Relaxed structures: Ti4Cu2O

In Ti4Cu2O, one O atom in 4 was replaced by H, B or P. All runs used one cell of 28 atoms, in which the atoms and the lattice relaxed.

H substituting for O in Ti4Cu2O (Fd-3m), 1 in 4, spin-polarized, relaxed in r2SCAN:
{"group": "R-3m", "cell": {"a": 8.044, "c": 19.873}, "sites": [["Cu", "6c", 0, 0, 0.2092], ["Cu", "18h", 0.1072, 0.5536, 0.7635], ["H", "3b", 0, 0, 0.5], ["O", "9e", 0, 0.5, 0], ["Ti", "3a", 0, 0, 0], ["Ti", "9d", 0, 0.5, 0.5], ["Ti", "18h", 0.0849, 0.5424, 0.1015], ["Ti", "18h", 0.0882, 0.5441, 0.3535]]}

H substituting for O in Ti4Cu2O (Fd-3m), 1 in 4, spin-polarized, relaxed in PBEsol:
{"group": "R-3m", "cell": {"a": 7.959, "c": 19.794}, "sites": [["Cu", "6c", 0, 0, 0.2079], ["Cu", "18h", 0.1092, 0.5546, 0.7637], ["H", "3b", 0, 0, 0.5], ["O", "9e", 0, 0.5, 0], ["Ti", "3a", 0, 0, 0], ["Ti", "9d", 0, 0.5, 0.5], ["Ti", "18h", 0.0897, 0.5448, 0.1003], ["Ti", "18h", 0.0912, 0.5456, 0.3538]]}

H substituting for O in Ti4Cu2O (Fd-3m), 1 in 4, spin-polarized, relaxed in HSE06:
{"group": "R-3m", "cell": {"a": 8.047, "c": 19.868}, "sites": [["Cu", "6c", 0, 0, 0.21], ["Cu", "18h", 0.1051, 0.5526, 0.7633], ["H", "3b", 0, 0, 0.5], ["O", "9e", 0, 0.5, 0], ["Ti", "3a", 0, 0, 0], ["Ti", "9d", 0, 0.5, 0.5], ["Ti", "18h", 0.0841, 0.542, 0.1012], ["Ti", "18h", 0.0875, 0.5437, 0.3536]]}

B substituting for O in Ti4Cu2O (Fd-3m), 1 in 4, spin-polarized, relaxed in r2SCAN:
{"group": "R-3m", "cell": {"a": 8.092, "c": 19.916}, "sites": [["B", "3b", 0, 0, 0.5], ["Cu", "6c", 0, 0, 0.2088], ["Cu", "18h", 0.11, 0.555, 0.7634], ["O", "9e", 0, 0.5, 0], ["Ti", "3a", 0, 0, 0], ["Ti", "9d", 0, 0.5, 0.5], ["Ti", "18h", 0.0861, 0.543, 0.1016], ["Ti", "18h", 0.0882, 0.5441, 0.3527]]}

B substituting for O in Ti4Cu2O (Fd-3m), 1 in 4, spin-polarized, relaxed in PBEsol:
{"group": "R-3m", "cell": {"a": 8.004, "c": 19.858}, "sites": [["B", "3b", 0, 0, 0.5], ["Cu", "6c", 0, 0, 0.2079], ["Cu", "18h", 0.1107, 0.2215, 0.0968], ["O", "9e", 0, 0.5, 0], ["Ti", "3a", 0, 0, 0], ["Ti", "9d", 0, 0.5, 0.5], ["Ti", "18h", 0.0878, 0.5439, 0.1009], ["Ti", "18h", 0.0927, 0.5463, 0.352]]}

B substituting for O in Ti4Cu2O (Fd-3m), 1 in 4, spin-polarized, relaxed in HSE06:
{"group": "R-3m", "cell": {"a": 8.103, "c": 19.87}, "sites": [["B", "3b", 0, 0, 0.5], ["Cu", "6c", 0, 0, 0.2086], ["Cu", "18h", 0.1089, 0.5545, 0.7633], ["O", "9e", 0, 0.5, 0], ["Ti", "3a", 0, 0, 0], ["Ti", "9d", 0, 0.5, 0.5], ["Ti", "18h", 0.0863, 0.5432, 0.1015], ["Ti", "18h", 0.0886, 0.5443, 0.3526]]}

P substituting for O in Ti4Cu2O (Fd-3m), 1 in 4, spin-polarized, relaxed in r2SCAN:
{"group": "R-3m", "cell": {"a": 8.152, "c": 20.153}, "sites": [["Cu", "6c", 0, 0, 0.2106], ["Cu", "18h", 0.1111, 0.5555, 0.7633], ["O", "9e", 0, 0.5, 0], ["P", "3b", 0, 0, 0.5], ["Ti", "3a", 0, 0, 0], ["Ti", "9d", 0, 0.5, 0.5], ["Ti", "18h", 0.0679, 0.534, 0.0987], ["Ti", "18h", 0.0878, 0.5439, 0.351]]}

P substituting for O in Ti4Cu2O (Fd-3m), 1 in 4, spin-polarized, relaxed in PBEsol:
{"group": "R-3m", "cell": {"a": 8.051, "c": 20.14}, "sites": [["Cu", "6c", 0, 0, 0.209], ["Cu", "18h", 0.1098, 0.2195, 0.0966], ["O", "9e", 0, 0.5, 0], ["P", "3b", 0, 0, 0.5], ["Ti", "3a", 0, 0, 0], ["Ti", "9d", 0, 0.5, 0.5], ["Ti", "18h", 0.0704, 0.5352, 0.098], ["Ti", "18h", 0.0934, 0.5467, 0.3503]]}

P substituting for O in Ti4Cu2O (Fd-3m), 1 in 4, spin-polarized, relaxed in HSE06:
{"group": "R-3m", "cell": {"a": 8.167, "c": 20.085}, "sites": [["Cu", "6c", 0, 0, 0.2108], ["Cu", "18h", 0.1093, 0.5546, 0.7634], ["O", "9e", 0, 0.5, 0], ["P", "3b", 0, 0, 0.5], ["Ti", "3a", 0, 0, 0], ["Ti", "9d", 0, 0.5, 0.5], ["Ti", "18h", 0.0682, 0.5341, 0.0985], ["Ti", "18h", 0.0881, 0.5441, 0.3507]]}
